Computed properties of LiPd2Cu9 (P-3m1)

LiPd2Cu9 was modelled from PdCu3 (Pm-3m) by replacing 33.3% of the Pd by Li in an ordered pattern.

Structure relaxed by PBEsol in our DFT code. Relaxed separately: the hybrid HSE06 (our DFT code), the machine-learned potential PET-OMat-S and the hybrid HISS (our DFT code).

Computing times, on virtual CPUs of a shared AMD EPYC server
Method | k-points | One run
PBEsol (our DFT code) | 8×8×5 | 35 s on 1 CPU
r2SCAN (our DFT code) | 8×8×5 | 37 s on 1 CPU
mBEEF (VASP) | 8×8×5 | not given
HISS (our DFT code) | 8×8×5 | 53 s on 12 CPUs
HSE06 (our DFT code) | 8×8×5 | 52 s on 12 CPUs
PET-OMat-S | n/a | under 1 s on 1 CPU
One run is the wall time to compute the 12-atom cell from scratch, at fixed geometry with those k-points, plus any analysis of its bands, orbitals and charges, which differs between methods.

HSE06 tends to make a metal's bands too wide and its moments too large, so a GGA is often nearer to measurement. HISS tends to make a metal's bands too wide and its moments too large, so a GGA is often nearer to measurement. HISS is a doubly range-separated hybrid on PBE, with exact exchange only at middle range. The density of states is a broadened average over interpolated bands, and can be 20% or more from the value at the Fermi level itself.

The crystal is trigonal, P-3m1 (No. 164), with a = 5.137 Å, c = 6.303 Å. Its sites are Cu 3e (0, 1/2, 0), 6i (0.1659, 0.3318, 0.332); Li 1a (0, 0, 0); Pd 2d (2/3, 1/3, 0.329).

Property | PBEsol | HSE06 | PET-OMat-S | HISS
Formation energy (eV/atom) | −0.076 | −0.131 | −0.093 | n/a
Volume per atom (Å³) | 12.00 | 12.66 | 12.54 | 12.66
Bulk modulus (GPa) | 152 | 117 | 128 | n/a
Density of states within 0.4 eV of E_F (states/eV per atom) | 0.32 | 0.22 | n/a | 0.20
Shear modulus (GPa) | 54 | 40 | 46 | n/a
Debye temperature from elasticity (K) | 355 | 309 | 331 | n/a

It has no band gap in PBEsol. It has none in HISS or HSE06 either.

At 0 K, PBEsol finds no imaginary vibration at the zone centre. Its PBEsol energy of mixing from PdCu3 and LiCu3 in the Pm-3m structure is −11 meV/atom.